Relaxed structures from a DFT study of interstitial P in HfZrO4 (Cmmm)

They can include metastable forms and reference structures, such as a clean host or a free molecule. Learned potentials proposed many of the starting structures, and made any amorphous part.

A periodic cell (Hf12O48PZr12, charge +4, net moment 1 μB), relaxed in HSE06:
73
Lattice="6.855 -6.8707 0 -6.855 -6.8707 0 0 0 -9.7154" pbc="T T T"
O -1.355 -10.286 -9.673
O 1.312 -10.24 -9.701
Hf 3.386 -10.214 -9.657
O 4.748 -6.855 -9.68
O 2.114 -6.814 -9.701
O -1.355 -3.356 -9.692
Hf -0.14 -13.564 -9.627
Hf 0.09 -6.908 -9.612
Hf 3.44 -3.547 -9.616
O -2.012 -6.905 -9.508
O -3.49 -8.981 -8.097
O 0.015 -5.502 -8.085
O -3.504 -4.808 -8.136
Zr -0.003 -3.386 -8.074
O 0.041 -1.263 -8.124
O 0.059 -12.373 -8.049
Zr 0.003 -10.244 -8.046
O 3.409 -8.979 -8.025
O 0.047 -8.159 -8.026
Zr -3.44 -6.912 -8.027
Zr 3.409 -6.899 -8.025
O 3.437 -4.777 -8.043
O 2.087 -6.826 -6.451
Hf -3.443 -3.524 -6.45
O -1.343 -3.44 -6.45
O 1.316 -3.384 -6.45
Hf 0.002 -0.029 -6.45
Hf -3.445 -10.275 -6.45
O -1.349 -10.253 -6.45
O 1.331 -10.302 -6.45
O -4.763 -6.888 -6.45
O -2.15 -6.874 -6.45
O 4.768 -6.87 -6.45
Hf 0.002 -6.762 -6.45
O 0.059 -12.373 -4.851
Zr 0.003 -10.244 -4.853
O 3.409 -8.98 -4.875
O 0.047 -8.159 -4.874
Zr -3.442 -6.911 -4.871
Zr 3.408 -6.9 -4.875
O 3.436 -4.777 -4.857
O -3.491 -8.981 -4.802
O 0.015 -5.502 -4.816
O -3.503 -4.808 -4.763
Zr -0.003 -3.385 -4.826
O 0.041 -1.263 -4.776
O -2.012 -6.905 -3.391
Hf -0.141 -13.564 -3.273
Hf 0.09 -6.908 -3.289
Hf 3.44 -3.547 -3.285
O -1.355 -10.286 -3.227
O 1.312 -10.239 -3.198
Hf 3.386 -10.214 -3.243
O 4.747 -6.854 -3.221
O 2.114 -6.815 -3.199
O 1.322 -3.503 -3.166
O -1.355 -3.354 -3.208
O -4.76 -7.142 -2.84
O -0.037 -12.363 -1.592
Zr -0.027 -10.245 -1.592
O 3.405 -8.927 -1.592
O -3.41 -8.776 -1.592
P -4.957 -8.153 -1.593
O -0.067 -8.144 -1.593
Zr 3.416 -6.856 -1.593
Zr -2.692 -6.516 -1.592
O -0.464 -5.615 -1.592
O -3.391 -4.707 -1.592
O 3.457 -4.732 -1.592
Zr -0.097 -3.567 -1.593
O 0.158 -1.246 -1.593
O -4.76 -7.142 -0.346
O 1.323 -3.498 -0.02

A periodic cell (Hf12O48PZr12, charge +3), relaxed in HSE06:
73
Lattice="6.855 -6.8707 0 -6.855 -6.8707 0 0 0 -9.7154" pbc="T T T"
O -1.456 -3.728 -9.593
O -4.794 -7.125 -9.471
O -0.004 -12.444 -8.122
Zr -0.058 -10.362 -8.122
O -3.682 -8.92 -8.121
O 3.438 -8.858 -8.122
O -0.051 -8.237 -8.122
P -3.974 -7.359 -8.122
Zr 3.459 -6.784 -8.122
Zr -2.091 -5.641 -8.124
O -0.004 -5.631 -8.123
O 3.353 -4.695 -8.122
O -3.711 -4.543 -8.122
Zr 0.103 -3.377 -8.121
O -0.148 -1.377 -8.122
O -4.792 -7.123 -6.769
O -1.455 -3.727 -6.65
O -1.406 -10.331 -6.511
O 1.247 -10.187 -6.483
Hf 3.294 -10.112 -6.474
O 2.158 -6.898 -6.488
Hf 6.774 -6.899 -6.494
O 4.759 -6.798 -6.493
O 1.274 -3.448 -6.465
Hf 0.148 -7.055 -6.431
O -1.931 -6.687 -6.373
Hf 3.384 -3.473 -6.435
O -3.569 -4.749 -4.955
O 0.083 -12.478 -4.901
Zr -0.078 -10.378 -4.863
O -3.447 -8.925 -4.913
Zr -3.377 -6.821 -4.886
O 0.107 -5.595 -4.891
O 3.366 -4.726 -4.855
Zr -0.103 -3.538 -4.884
O -0.076 -1.396 -4.911
O 3.469 -8.943 -4.818
O -0.016 -8.261 -4.822
Zr 3.466 -6.834 -4.842
Hf 3.339 -10.366 -3.265
O -1.413 -10.347 -3.265
O 1.267 -10.341 -3.264
O -4.721 -6.902 -3.265
Hf 0.041 -6.865 -3.264
O 2.125 -6.883 -3.264
O -2.11 -6.794 -3.266
O 4.807 -6.801 -3.265
O -1.413 -3.592 -3.264
O 1.233 -3.422 -3.264
Hf 3.331 -3.344 -3.264
Hf 0.048 -0.103 -3.265
Zr -0.079 -10.378 -1.666
O 3.47 -8.944 -1.71
O -0.016 -8.261 -1.708
Zr 3.468 -6.834 -1.687
O 3.368 -4.727 -1.673
O 0.083 -12.478 -1.627
O -3.448 -8.925 -1.616
Zr -3.372 -6.821 -1.648
O 0.107 -5.595 -1.638
O -3.568 -4.749 -1.573
Zr -0.102 -3.538 -1.644
O -0.076 -1.396 -1.618
O -1.931 -6.691 -0.156
Hf 3.293 -10.113 -0.055
Hf 0.149 -7.056 -0.098
Hf 3.383 -3.473 -0.094
O 1.273 -3.447 -0.063
O -1.407 -10.33 -0.017
O 1.247 -10.187 -0.046
O 2.158 -6.899 -0.041
Hf 6.775 -6.9 -0.035
O 4.76 -6.799 -0.035

A periodic cell (Hf12O48PZr12, charge +2, net moment 1 μB), relaxed in HSE06:
73
Lattice="6.855 -6.8707 0 -6.855 -6.8707 0 0 0 -9.7154" pbc="T T T"
O -1.45 -3.717 -9.601
P -4.205 -7.353 -8.299
O -3.728 -8.891 -8.176
O 0.044 -12.458 -8.136
Zr -0.028 -10.37 -8.123
O 3.439 -8.85 -8.117
O 0.007 -8.251 -8.12
Zr 3.482 -6.768 -8.103
Zr -2.154 -5.693 -8.122
O -0.046 -5.635 -8.123
O 3.364 -4.676 -8.121
O -3.715 -4.526 -8.124
Zr 0.092 -3.399 -8.124
O -0.13 -1.389 -8.128
O -1.453 -3.722 -6.654
O -1.399 -10.309 -6.542
O 1.257 -10.228 -6.464
Hf 3.304 -10.108 -6.461
O 2.16 -6.88 -6.487
O 4.771 -6.801 -6.502
O 1.272 -3.424 -6.461
Hf 0.014 -0.038 -6.487
Hf 0.153 -7.051 -6.428
O -1.944 -6.75 -6.441
Hf 3.386 -3.418 -6.447
O -4.876 -7.025 -6.158
O -0.054 -12.461 -4.864
Zr -0.1 -10.389 -4.863
O -3.362 -8.955 -4.88
Zr -3.397 -6.818 -4.914
Zr 3.516 -6.818 -4.852
O 0.077 -5.595 -4.902
O -3.486 -4.708 -4.934
O 3.38 -4.718 -4.896
Zr -0.118 -3.523 -4.882
O -0.178 -1.416 -4.879
O 3.459 -8.926 -4.816
O -0.005 -8.264 -4.828
O 1.271 -10.36 -3.274
Hf 3.346 -10.358 -3.262
Hf 0.04 -6.869 -3.268
O 2.131 -6.856 -3.284
O 1.24 -3.426 -3.273
Hf 3.347 -3.361 -3.274
Hf 0.048 -0.1 -3.275
O -1.402 -10.357 -3.248
O -4.728 -6.888 -3.228
O -2.051 -6.808 -3.239
O 4.795 -6.795 -3.239
O -1.406 -3.587 -3.25
Zr -0.066 -10.384 -1.668
O 3.451 -8.931 -1.706
O 0.021 -8.266 -1.702
Zr -3.339 -6.821 -1.692
Zr 3.442 -6.829 -1.69
O 3.364 -4.734 -1.665
O 0.047 -12.475 -1.628
O -3.386 -8.956 -1.648
O 0.109 -5.598 -1.63
O -3.529 -4.733 -1.573
Zr -0.091 -3.536 -1.648
O -0.123 -1.409 -1.63
O 1.265 -10.206 -0.053
Hf 3.313 -10.101 -0.054
O -4.777 -7.19 -0.104
Hf 0.154 -7.055 -0.094
Hf 6.768 -6.912 -0.055
O -1.929 -6.736 -0.117
O 1.278 -3.453 -0.064
Hf 3.397 -3.462 -0.103
O -1.39 -10.332 -0.007
O 2.157 -6.882 -0.024
O 4.758 -6.802 -0.039

A periodic cell (Hf12O48PZr12, charge +1), relaxed in HSE06:
73
Lattice="6.855 -6.8707 0 -6.855 -6.8707 0 0 0 -9.7154" pbc="T T T"
Hf 0.084 -13.628 -9.711
O -1.391 -10.292 -9.659
O -2.025 -6.908 -9.671
Hf 0.098 -6.784 -9.7
O 4.846 -6.741 -9.711
Hf -3.484 -3.547 -9.681
O -1.354 -3.476 -9.692
Hf 3.368 -3.474 -9.683
O 3.414 -9.021 -8.158
O 0.151 -12.315 -8.108
Zr 0.05 -10.202 -8.1
O -3.466 -9.023 -8.082
O 0.066 -8.117 -8.09
Zr -3.428 -6.943 -8.094
Zr 3.507 -6.937 -8.061
O 0.074 -5.458 -8.11
O -3.481 -4.841 -8.126
O 3.324 -4.802 -8.118
Zr -0.055 -3.341 -8.09
O 0.006 -1.22 -8.087
Hf 0.077 -13.606 -6.48
O -1.397 -10.304 -6.544
O -4.702 -6.947 -6.458
O -2.026 -6.894 -6.528
Hf 0.105 -6.755 -6.491
O 2.147 -6.809 -6.463
O 4.857 -6.682 -6.486
Hf -3.488 -3.507 -6.489
O -1.357 -3.494 -6.509
Hf 3.356 -3.538 -6.496
O 1.269 -10.239 -6.436
O 1.271 -3.359 -6.44
O 3.589 -8.846 -5.351
Zr -0.214 -10.16 -4.897
O -0.045 -8.104 -4.88
Zr -3.248 -7.05 -4.932
O -3.505 -4.912 -4.948
O 3.37 -4.793 -4.883
Zr -0.073 -3.35 -4.899
O -0.029 -1.222 -4.883
O -3.44 -9.054 -4.849
Zr 3.521 -6.972 -4.787
O -0.057 -5.443 -4.834
O 0.305 -12.255 -4.742
Hf -4.499 -4.622 -3.258
Hf 3.306 -3.576 -3.254
O -1.47 -10.289 -3.243
O 1.083 -10.024 -3.242
O -2.05 -6.876 -3.241
Hf 6.849 -6.865 -3.234
O -4.662 -6.75 -3.244
Hf 0.058 -6.783 -3.238
O 2.102 -6.744 -3.22
O 4.896 -6.474 -3.22
O 1.224 -3.404 -3.245
O -1.442 -3.004 -3.194
P 3.857 -9.286 -3.071
O 0.289 -12.264 -1.717
Zr -0.212 -10.168 -1.596
O -3.447 -9.046 -1.644
O -0.058 -8.111 -1.607
Zr -3.253 -7.043 -1.555
Zr 3.514 -6.857 -1.632
O -0.032 -5.452 -1.627
O 3.368 -4.779 -1.579
Zr -0.027 -3.363 -1.564
O 0.007 -1.228 -1.594
O -3.525 -4.918 -1.541
O 3.716 -8.972 -1.425
O 1.291 -10.208 -0.064
O -4.701 -6.966 -0.017
O 2.161 -6.89 -0.032
O 1.286 -3.344 -0.011

A periodic cell (Hf12O48PZr12, net moment 1 μB), relaxed in HSE06:
73
Lattice="6.855 -6.8707 0 -6.855 -6.8707 0 0 0 -9.7154" pbc="T T T"
O -1.336 -10.279 -9.693
Hf 3.428 -10.185 -9.658
O 4.761 -6.962 -9.676
O 2.099 -6.876 -9.707
Hf -0.008 -6.839 -9.696
O -1.334 -3.414 -9.711
O 1.335 -3.421 -9.693
Hf 3.42 -3.441 -9.68
Hf 0.011 -0.096 -9.665
O 1.352 -10.029 -9.601
O -4.736 -7.23 -9.544
O 0.056 -12.406 -8.147
Zr 0.008 -10.273 -8.088
O -0.059 -8.16 -8.069
Zr -3.38 -6.9 -8.086
Zr 3.438 -6.873 -8.079
O 0.006 -5.518 -8.097
O -3.463 -4.772 -8.147
O 3.423 -4.787 -8.108
Zr -0.001 -3.433 -8.075
O -3.334 -9.021 -8.044
O 3.484 -8.981 -8.013
O -0.063 -1.33 -8.025
Hf 0.026 -13.667 -6.47
O -1.319 -10.357 -6.467
O 1.344 -10.305 -6.468
O -4.743 -6.86 -6.466
O 2.093 -6.88 -6.468
O -2.069 -6.836 -6.464
Hf 0.008 -6.85 -6.467
O 4.774 -6.783 -6.466
Hf -3.427 -3.527 -6.466
O -1.335 -3.516 -6.467
Hf 3.455 -3.469 -6.466
O 1.341 -3.433 -6.467
O -3.343 -9.019 -4.886
O 3.483 -8.983 -4.919
O -0.059 -8.16 -4.866
Zr 3.432 -6.874 -4.856
Zr -0.001 -3.435 -4.859
O -0.063 -1.332 -4.913
O 0.054 -12.406 -4.789
Zr 0.01 -10.275 -4.85
Zr -3.381 -6.9 -4.842
O 0.007 -5.519 -4.837
O -3.464 -4.771 -4.787
O 3.423 -4.789 -4.826
O -4.743 -7.208 -3.381
Hf 3.425 -10.187 -3.275
O 1.349 -10.026 -3.333
O 4.757 -6.963 -3.259
Hf 3.419 -3.445 -3.252
Hf 0 -0.1 -3.276
O -1.338 -10.278 -3.245
O 2.098 -6.876 -3.226
O -2.111 -6.849 -3.176
Hf -0.009 -6.842 -3.238
O -1.336 -3.413 -3.223
O 1.334 -3.421 -3.242
O -0.388 -12.464 -1.614
P 1.424 -12.087 -1.601
Zr -0.082 -10.157 -1.613
O -3.396 -9.025 -1.611
O 3.461 -8.958 -1.609
O -0.013 -8.132 -1.608
Zr -3.534 -6.997 -1.604
Zr 3.453 -6.845 -1.608
O 0.023 -5.517 -1.61
O 3.439 -4.77 -1.608
O -3.539 -4.744 -1.607
Zr 0.001 -3.447 -1.61
O 0.043 -1.348 -1.611
O -2.11 -6.847 -0.039

A periodic cell (Hf12O48PZr12, charge -1), relaxed in HSE06:
73
Lattice="6.855 -6.8707 0 -6.855 -6.8707 0 0 0 -9.7154" pbc="T T T"
O 4.756 -6.863 -9.656
Hf 6.822 -6.879 -9.71
O -2.147 -6.82 -9.691
O -1.264 -3.56 -9.657
O -1.293 -10.361 -9.646
O 0.073 -12.42 -8.097
Zr 0.121 -10.318 -8.097
O -3.406 -8.987 -8.097
O 3.434 -9.027 -8.097
O -0.021 -8.227 -8.098
Zr -3.474 -6.898 -8.097
Zr 3.375 -6.92 -8.096
O 0.045 -5.575 -8.097
O -3.467 -4.814 -8.098
O 3.367 -4.791 -8.096
Zr 0.085 -3.482 -8.097
O 0.009 -1.352 -8.097
O -1.292 -10.359 -6.546
Hf -3.386 -10.328 -6.478
O -4.798 -6.903 -6.463
Hf -0.043 -6.901 -6.48
O 4.756 -6.863 -6.536
Hf 6.819 -6.879 -6.484
O -2.147 -6.821 -6.502
O -1.263 -3.559 -6.536
Hf -3.366 -3.506 -6.472
O 1.372 -10.265 -6.418
O 2.064 -6.946 -6.449
O 1.379 -3.444 -6.444
O 3.843 -9.061 -5
O -0.006 -12.408 -4.862
Zr -0.072 -10.272 -4.887
O -0.334 -8.222 -4.948
Zr -3.473 -6.896 -4.866
Zr 3.443 -6.929 -4.865
O -0.027 -5.546 -4.888
O 3.558 -4.773 -4.921
Zr 0.006 -3.419 -4.88
O -0.013 -1.337 -4.863
O -3.414 -9.009 -4.84
O -3.451 -4.778 -4.807
Hf -0.015 -13.716 -3.239
O -1.326 -10.371 -3.24
O 1.362 -10.162 -3.238
P 1.864 -8.07 -3.235
O -4.795 -6.91 -3.238
O -2.175 -6.855 -3.24
O 4.783 -6.912 -3.239
Hf -0.167 -6.748 -3.243
O 2.2 -6.261 -3.24
O -1.274 -3.531 -3.241
O 1.343 -3.455 -3.239
Hf 3.413 -3.549 -3.239
Hf -3.322 -3.333 -3.241
O -3.449 -4.778 -1.671
O -0.008 -12.409 -1.616
Zr -0.075 -10.271 -1.591
O -3.412 -9.009 -1.638
Zr -3.469 -6.895 -1.611
Zr 3.447 -6.928 -1.611
O -0.029 -5.548 -1.593
O 3.56 -4.772 -1.558
Zr 0.002 -3.419 -1.599
O -0.014 -1.337 -1.615
O 3.845 -9.062 -1.48
O -0.34 -8.225 -1.529
O 1.371 -10.263 -0.06
Hf -3.387 -10.328 0.001
O -4.797 -6.903 -0.016
Hf -0.041 -6.9 -0.002
O 2.065 -6.944 -0.028
Hf -3.366 -3.506 -0.008
O 1.378 -3.446 -0.036

A periodic cell (Hf12O48PZr12, charge -2, net moment 1 μB), relaxed in HSE06:
73
Lattice="6.855 -6.8707 0 -6.855 -6.8707 0 0 0 -9.7154" pbc="T T T"
O -1.289 -10.384 -9.658
Hf -0.03 -6.881 -9.714
O 2.041 -6.948 -9.705
O 4.767 -6.866 -9.654
O -2.157 -6.797 -9.679
O -1.254 -3.551 -9.654
O 0.085 -12.409 -8.097
Zr 0.109 -10.307 -8.097
O -3.402 -9.004 -8.097
O 3.458 -9.037 -8.096
O -0.057 -8.226 -8.097
Zr -3.481 -6.917 -8.097
Zr 3.381 -6.923 -8.097
O 0.03 -5.555 -8.098
O -3.473 -4.815 -8.096
O 3.375 -4.792 -8.096
Zr 0.095 -3.463 -8.096
O 0.021 -1.349 -8.098
O -1.291 -10.383 -6.537
O 2.041 -6.951 -6.486
O -4.795 -6.907 -6.46
Hf -0.031 -6.88 -6.482
O 4.768 -6.869 -6.541
Hf 6.802 -6.866 -6.479
O -2.157 -6.799 -6.515
O -1.255 -3.552 -6.542
Hf -3.354 -3.511 -6.476
Hf 3.469 -3.484 -6.468
O 1.382 -10.24 -6.425
O 1.38 -3.444 -6.442
O 3.889 -9.071 -5.001
O -0.384 -8.21 -4.986
O 0.023 -12.389 -4.879
Zr -0.05 -10.254 -4.883
O -3.408 -9.005 -4.854
Zr -3.463 -6.891 -4.872
O -0.049 -5.537 -4.882
O 3.509 -4.777 -4.893
Zr 0.004 -3.417 -4.876
O -0.001 -1.329 -4.857
Zr 3.428 -6.992 -4.809
O -3.437 -4.774 -4.815
Hf -0.005 -13.689 -3.238
O -1.316 -10.343 -3.239
O 1.367 -10.285 -3.24
Hf 3.534 -10.191 -3.238
P 1.824 -8.157 -3.241
O -4.773 -6.89 -3.239
O -2.176 -6.859 -3.239
Hf -0.161 -6.785 -3.238
O 4.845 -6.771 -3.236
O 2.076 -6.345 -3.242
O -1.269 -3.515 -3.238
Hf 3.426 -3.535 -3.24
O 1.347 -3.445 -3.241
Zr 3.424 -6.992 -1.669
O -3.436 -4.773 -1.662
O 0.023 -12.387 -1.599
Zr -0.046 -10.254 -1.597
O -3.409 -9.006 -1.624
Zr -3.462 -6.892 -1.605
O -0.047 -5.536 -1.596
O 3.504 -4.776 -1.587
Zr 0.012 -3.418 -1.605
O 0 -1.33 -1.621
O 3.882 -9.07 -1.476
O -0.388 -8.212 -1.492
O 1.382 -10.238 -0.053
O -4.796 -6.907 -0.018
Hf 6.801 -6.865 -0.001
Hf -3.35 -3.512 0
Hf 3.473 -3.485 -0.01
O 1.381 -3.445 -0.034

A periodic cell (Hf12O48PZr12, charge -3), relaxed in HSE06:
73
Lattice="6.855 -6.8707 0 -6.855 -6.8707 0 0 0 -9.7154" pbc="T T T"
O 2.125 -6.908 -9.657
O 1.251 -3.379 -9.657
O 1.235 -10.362 -9.644
O -4.711 -6.794 -9.644
O -0.078 -12.386 -8.098
Zr -0.17 -10.315 -8.098
O 3.411 -8.989 -8.098
O -3.444 -8.943 -8.097
O -0.034 -8.213 -8.097
Zr 3.487 -6.873 -8.099
Zr -3.31 -6.84 -8.098
O -0.09 -5.525 -8.098
O -3.395 -4.771 -8.098
O 3.468 -4.762 -8.098
Zr -0.109 -3.412 -8.098
O -0.033 -1.296 -8.097
O 1.235 -10.364 -6.552
O -4.712 -6.791 -6.553
Hf 3.335 -10.315 -6.474
Hf 0.051 -6.885 -6.472
O 2.124 -6.907 -6.54
Hf -6.813 -6.842 -6.471
O 1.252 -3.38 -6.54
Hf 3.329 -3.4 -6.473
O -1.401 -10.258 -6.42
O -2.076 -6.903 -6.42
O 4.79 -6.942 -6.418
O -1.412 -3.341 -6.416
O 2.987 -9.042 -4.964
O 0.146 -5.469 -5.041
O 3.222 -4.816 -5.045
O 0.404 -1.248 -4.967
O -0.023 -12.355 -4.881
Zr 0.028 -10.167 -4.857
Zr -3.499 -6.991 -4.86
O -3.453 -4.804 -4.884
O -3.453 -9.05 -4.812
O -0.023 -8.107 -4.811
Zr 3.429 -6.958 -4.81
Zr -0.049 -3.325 -4.81
Hf -0.028 -13.597 -3.238
O 1.312 -10.39 -3.239
O -1.331 -10.252 -3.24
P 5.118 -8.565 -3.25
O -2.145 -6.907 -3.241
O -4.784 -6.771 -3.238
O 2.018 -6.805 -3.24
Hf -0.123 -6.436 -3.24
O 4.51 -5.918 -3.24
O -1.157 -4.351 -3.238
Hf 3.504 -3.857 -3.24
Hf -3.423 -3.561 -3.241
O 1.352 -3.488 -3.239
O -3.453 -9.05 -1.669
O -0.024 -8.107 -1.669
Zr 3.429 -6.957 -1.673
Zr -0.051 -3.325 -1.67
O -0.024 -12.355 -1.597
Zr 0.026 -10.168 -1.623
Zr -3.494 -6.99 -1.62
O -3.453 -4.804 -1.596
O 2.989 -9.04 -1.516
O 0.394 -1.247 -1.515
O 0.149 -5.47 -1.439
O 3.222 -4.817 -1.433
O -1.401 -10.257 -0.06
O -2.074 -6.901 -0.059
O 4.791 -6.943 -0.064
O -1.413 -3.342 -0.065
Hf 3.335 -10.315 -0.008
Hf 0.052 -6.885 -0.008
Hf -6.812 -6.842 -0.006
Hf 3.328 -3.4 -0.008

A periodic cell (Hf12O48PZr12, charge -4, net moment 1 μB), relaxed in HSE06:
73
Lattice="6.855 -6.8707 0 -6.855 -6.8707 0 0 0 -9.7154" pbc="T T T"
O 2.114 -6.92 -9.662
O 1.264 -3.366 -9.663
O 1.238 -10.355 -9.643
O -4.713 -6.803 -9.643
O -0.07 -12.372 -8.097
Zr -0.166 -10.299 -8.098
O -3.43 -8.952 -8.098
O 3.394 -8.999 -8.098
O -0.046 -8.204 -8.098
Zr -3.311 -6.858 -8.098
Zr 3.465 -6.883 -8.098
O -0.077 -5.519 -8.098
O -3.404 -4.785 -8.099
O 3.456 -4.767 -8.098
Zr -0.087 -3.404 -8.098
O -0.015 -1.286 -8.097
O 1.238 -10.354 -6.553
O -4.714 -6.801 -6.554
Hf 0.029 -13.701 -6.473
Hf 3.349 -10.328 -6.476
Hf 0.059 -6.873 -6.466
O 2.114 -6.92 -6.533
O 1.264 -3.366 -6.534
Hf 3.319 -3.413 -6.467
O -1.397 -10.253 -6.421
O -2.079 -6.907 -6.421
O 4.794 -6.949 -6.445
O -1.415 -3.335 -6.444
O 2.997 -9.057 -4.971
O 0.117 -5.454 -5.046
O 3.259 -4.831 -5.047
O 0.39 -1.231 -4.972
O -0.015 -12.341 -4.884
Zr 0.028 -10.161 -4.857
Zr -3.505 -6.996 -4.858
O -3.462 -4.817 -4.886
O -3.454 -9.056 -4.81
O -0.022 -8.101 -4.809
Zr 3.462 -6.991 -4.771
Zr -0.083 -3.294 -4.769
Hf -0.056 -13.599 -3.239
O 1.315 -10.378 -3.24
O -1.325 -10.242 -3.24
P 5.115 -8.572 -3.242
O -2.15 -6.915 -3.241
O -4.79 -6.781 -3.239
O 2 -6.745 -3.241
Hf -0.122 -6.41 -3.24
O 4.569 -5.92 -3.24
O -1.201 -4.359 -3.24
Hf 3.502 -3.878 -3.24
Hf -3.411 -3.557 -3.241
O 1.378 -3.546 -3.239
O -3.454 -9.056 -1.671
O -0.023 -8.101 -1.671
Zr 3.461 -6.99 -1.71
Zr -0.085 -3.293 -1.712
O -0.016 -12.34 -1.595
Zr 0.03 -10.161 -1.623
Zr -3.5 -6.995 -1.622
O -3.462 -4.817 -1.595
O 2.993 -9.055 -1.509
O 0.383 -1.23 -1.508
O 0.116 -5.455 -1.435
O 3.259 -4.832 -1.433
O -1.397 -10.252 -0.059
O -2.078 -6.905 -0.059
Hf 0.03 -13.7 -0.004
Hf 3.35 -10.327 -0.007
Hf 0.06 -6.873 -0.014
O 4.794 -6.95 -0.037
Hf 3.319 -3.412 -0.014
O -1.416 -3.335 -0.035

A periodic cell (Hf12O48PZr12, charge -5), relaxed in HSE06:
73
Lattice="6.855 -6.8707 0 -6.855 -6.8707 0 0 0 -9.7154" pbc="T T T"
O -1.292 -10.247 -9.662
O 4.737 -6.937 -9.662
O -2.155 -6.818 -9.64
O -1.255 -3.492 -9.641
O 0.056 -12.399 -8.097
Zr 0.054 -10.277 -8.097
O -3.452 -8.973 -8.098
O 3.461 -9.022 -8.097
O -0.016 -8.162 -8.098
Zr -3.555 -6.884 -8.098
Zr 3.391 -6.906 -8.097
O 0.047 -5.503 -8.098
O -3.459 -4.811 -8.095
O 3.39 -4.785 -8.096
Zr 0.144 -3.428 -8.097
O 0.042 -1.34 -8.097
O -2.156 -6.823 -6.551
O -1.255 -3.493 -6.552
Hf -3.329 -10.307 -6.461
O -1.291 -10.246 -6.532
O 1.403 -10.218 -6.472
O 2.041 -6.965 -6.469
O 4.737 -6.937 -6.532
Hf 6.774 -6.875 -6.461
Hf -0.032 -6.828 -6.475
Hf -3.381 -3.483 -6.471
O -4.789 -6.919 -6.422
O 1.378 -3.393 -6.422
O -0.108 -12.328 -5.043
O 3.846 -9.075 -4.988
O -0.394 -8.107 -4.988
O 3.557 -4.856 -5.045
Zr -3.366 -7.009 -4.855
O -0.01 -5.472 -4.884
O -3.4 -4.841 -4.883
Zr -0.048 -3.304 -4.854
O -3.418 -9.074 -4.808
O 0.009 -1.239 -4.809
Zr 0.096 -10.145 -4.735
Zr 3.354 -7.036 -4.737
Hf 0.104 -13.279 -3.239
O 1.221 -11.243 -3.237
O -1.404 -10.459 -3.24
P 1.724 -8.591 -3.234
O -4.719 -6.932 -3.237
O -2.078 -6.814 -3.241
Hf 0.064 -6.765 -3.241
O 4.849 -6.727 -3.239
O 2.226 -5.94 -3.241
Hf 3.342 -3.905 -3.24
Hf -3.478 -3.548 -3.239
O -1.333 -3.499 -3.239
O 1.309 -3.381 -3.239
Zr 0.089 -10.148 -1.741
O -3.418 -9.073 -1.669
Zr 3.351 -7.037 -1.742
O 0.006 -1.241 -1.669
Zr -3.358 -7.01 -1.624
O -0.012 -5.472 -1.597
O -3.399 -4.841 -1.596
Zr -0.048 -3.304 -1.624
O 3.841 -9.077 -1.49
O -0.407 -8.109 -1.491
O -0.112 -12.328 -1.434
O 3.554 -4.856 -1.435
O -4.788 -6.921 -0.057
O 1.378 -3.395 -0.057
Hf -3.331 -10.309 -0.018
O 1.402 -10.218 -0.01
O 2.042 -6.965 -0.006
Hf 6.775 -6.876 -0.018
Hf -0.028 -6.83 -0.009
Hf -3.38 -3.485 -0.005

A periodic cell (Hf12O48PZr12, charge +2, net moment 1 μB), relaxed in HSE06:
73
Lattice="6.855 -6.8707 0 -6.855 -6.8707 0 0 0 -9.7154" pbc="T T T"
O -1.45 -3.713 -9.6
O -4.818 -7.149 -9.488
O -0.016 -12.444 -8.121
Zr -0.05 -10.366 -8.122
O -3.663 -8.924 -8.133
O 3.427 -8.854 -8.123
O -0.006 -8.249 -8.127
P -3.995 -7.363 -8.144
Zr 3.461 -6.776 -8.118
Zr -2.098 -5.658 -8.128
O 0.01 -5.623 -8.133
O 3.364 -4.688 -8.12
O -3.717 -4.536 -8.121
Zr 0.099 -3.367 -8.124
O -0.179 -1.378 -8.124
O -4.833 -7.153 -6.815
O -1.448 -3.712 -6.648
O -1.404 -10.316 -6.515
O 1.251 -10.214 -6.479
Hf 3.3 -10.119 -6.471
O 2.16 -6.877 -6.492
Hf 6.791 -6.902 -6.484
O 4.761 -6.804 -6.495
O 1.275 -3.439 -6.467
Hf 0.135 -7.051 -6.435
O -1.898 -6.695 -6.423
Hf 3.385 -3.458 -6.434
O 0.035 -12.469 -4.893
Zr -0.081 -10.379 -4.862
O -3.455 -8.944 -4.899
Zr -3.427 -6.817 -4.873
O 0.116 -5.591 -4.887
O -3.558 -4.718 -4.943
O 3.368 -4.724 -4.861
Zr -0.103 -3.542 -4.885
O -0.106 -1.406 -4.912
O 3.459 -8.932 -4.825
O 0.013 -8.268 -4.83
Zr 3.464 -6.826 -4.845
O 1.266 -10.352 -3.263
Hf 3.34 -10.353 -3.266
O -1.412 -10.341 -3.264
Hf 0.036 -6.877 -3.268
O 2.133 -6.88 -3.266
O 4.783 -6.795 -3.262
O -1.413 -3.584 -3.265
O 1.233 -3.417 -3.264
Hf 3.332 -3.342 -3.264
Hf 0.033 -0.114 -3.264
O -4.812 -6.939 -3.16
O -2.038 -6.835 -3.229
Zr -0.082 -10.383 -1.665
O 3.458 -8.936 -1.703
O 0.02 -8.27 -1.701
Zr -3.359 -6.819 -1.71
Zr 3.461 -6.83 -1.686
O 3.366 -4.728 -1.671
O 0.034 -12.472 -1.624
O -3.432 -8.941 -1.621
O 0.121 -5.59 -1.643
O -3.546 -4.734 -1.584
Zr -0.103 -3.538 -1.644
O -0.122 -1.405 -1.61
Hf 3.298 -10.118 -0.055
Hf 0.146 -7.051 -0.1
O -1.911 -6.707 -0.143
Hf 3.386 -3.466 -0.095
O 1.276 -3.438 -0.066
O -1.402 -10.322 -0.013
O 1.252 -10.218 -0.049
O 2.161 -6.884 -0.035
Hf 6.774 -6.903 -0.039
O 4.753 -6.798 -0.032
